Relaxed structures: PtSe2

Biaxial strain was applied to a sheet of PtSe2 in its plane. Positive strain is tensile. Only the atoms relaxed in the strained cells.

A sheet of PtSe2, -2% biaxial strain in its plane, relaxed in PBE (VASP):
3
Lattice="3.6724 0 0 -1.8362 3.1804 0 0 0 15.5595" pbc="T T F"
Se 0 2.12 6.429
Pt 0 0 7.78
Se 1.836 1.06 9.131

A sheet of PtSe2, -1% biaxial strain in its plane, relaxed in PBE (VASP):
3
Lattice="3.7099 0 0 -1.8549 3.2128 0 0 0 15.5595" pbc="T T F"
Se 0 2.142 6.45
Pt 0 0 7.78
Se 1.855 1.071 9.109

A sheet of PtSe2, +1% biaxial strain in its plane, relaxed in PBE (VASP):
3
Lattice="3.7848 0 0 -1.8924 3.2777 0 0 0 15.5595" pbc="T T F"
Se 0 2.185 6.492
Pt 0 0 7.78
Se 1.892 1.093 9.068

A sheet of PtSe2, +2% biaxial strain in its plane, relaxed in PBE (VASP):
3
Lattice="3.8223 0 0 -1.9111 3.3102 0 0 0 15.5595" pbc="T T F"
Se 0 2.207 6.512
Pt 0 0 7.78
Se 1.911 1.103 9.047
